Tetragonal LaAu4Cd3 from first principles

This crystal was derived from LaAu4Ga3 (P4/mmm) by replacing Ga by Al, then replacing Al by Cd.

How was it computed?
The geometry is from r2SCAN (our DFT code, 500 eV cutoff) under symmetry constraints. Values from the hybrid HSE06 (our DFT code), PBEsol (our DFT code) and the machine-learned potential PET-OMat-S follow a separate relaxation.

Computing times, on virtual CPUs of a shared AMD EPYC server
Method | k-points | One run
r2SCAN (our DFT code) | 8×8×4 | 91 s on 1 CPU
r2SCAN (VASP) | 8×8×4 | not given
PBEsol (our DFT code) | 8×8×4 | 57 s on 1 CPU
r2SCAN+D3(BJ)-ATM+SOC (our DFT code) | 8×8×4 | 1.8 min on 2 CPUs
MS-B86bl (VASP) | 8×8×4 | not given
HSE06 (our DFT code) | 7×7×3 | 41 s on 6 CPUs
PET-OMat-S | n/a | under 1 s on 1 CPU
One run is the wall time to compute the 8-atom cell from scratch, at fixed geometry with those k-points, plus any analysis of its bands, orbitals and charges, which differs between methods.

The cell's proportions changed by 37% as it relaxed. A machine-learned potential finds that this structure, once disturbed, distorts and gains at least 96 meV per atom. HSE06 tends to make a metal's bands too wide and its moments too large, so a GGA is often nearer to measurement. The density of states is a broadened average over interpolated bands, and can be 20% or more from the value at the Fermi level itself.

Where are the atoms?
The crystal is tetragonal, P4/mmm (No. 123), with a = 5.187 Å, c = 6.967 Å. Its sites are Cd 1b (0, 0, 1/2), 2h (1/2, 1/2, 0.202); La 1a (0, 0, 0); Au 4i (0, 1/2, 0.297).

What does the calculation predict?
Property | r2SCAN | HSE06 | PBEsol | PET-OMat-S
Formation energy (eV/atom) | −0.355 | −0.303 | −0.257 | −0.320
Volume per atom (Å³) | 23.43 | 23.68 | 22.65 | 24.13
Density of states at E_F (states/eV per atom) | 0.39 | 0.33 | 0.41 | n/a
Highest phonon at Γ (cm⁻¹) | n/a | 181 | 193 | 180

It has no band gap in r2SCAN. It has none in HSE06 either.

What is known of its stability?
At 0 K, PBEsol finds it unstable, with imaginary vibration at the zone centre (down to 39i cm⁻¹).